Crystal record: In2GaAl4Sb7 (Imm2)

In2GaAl4Sb7 was modelled from In2GaAl4P7 (Imm2; itself made from AlP by substitution) by replacing P by Sb.

The geometry is from PBE (VASP, 520 eV cutoff) under symmetry constraints. Single-point runs followed with LAK (VASP). Values from the machine-learned potential PET-OMAD-S follow a separate relaxation.

Computing times, on virtual CPUs of a shared server
Method | k-points | One run
PBE (VASP) | 6×6×6 | 3.8 min on 8 CPUs
LAK (VASP) | 6×6×6 | 12 min on 16 CPUs
PET-OMAD-S | n/a | under 1 s on 1 CPU
One run is the wall time to compute the 14-atom cell from scratch, at fixed geometry with those k-points, plus any analysis of its bands, orbitals and charges, which differs between methods.

data_In2GaAl4Sb7
_symmetry_space_group_name_H-M 'Imm2'
_symmetry_Int_Tables_number 44
_cell_length_a 4.485
_cell_length_b 31.369
_cell_length_c 6.341
_cell_angle_alpha 90
_cell_angle_beta 90
_cell_angle_gamma 90
loop_
_atom_site_label
_atom_site_fract_x
_atom_site_fract_y
_atom_site_fract_z
Al1 0 0.3549 0.0002
Al2 0 0.2166 0.0023
Sb1 0 0.4277 0.227
Sb2 0 0.1481 0.2598
Sb3 0 0.2858 0.2581
Sb4 0 0 0.2602
Ga1 0.5 0 0.4967
In1 0 0.0738 0.9992

Al has 4 Sb at 2.70 to 2.73 Å; In has 4 Sb at 2.83 to 2.86 Å; Ga has 4 Sb at 2.70 Å.

Property | Method and value
Band gap (eV) | PBE gives 0.29, LAK gives 0.93
Formation energy (eV/atom) | PBE gives −0.145, PET-OMAD-S gives −0.099
Volume per atom (Å³) | PBE gives 31.86, PET-OMAD-S gives 30.47
Bulk modulus (GPa) | PET-OMAD-S gives 47
Harmonic-mean electron mass (m_e) | LAK gives 0.070
Harmonic-mean hole mass (m_e) | LAK gives 0.15

The PBE gap is so narrow that the bands may be crossed or inverted.

At 0 K, PET-OMAD-S finds no imaginary vibration in a supercell of 56 atoms.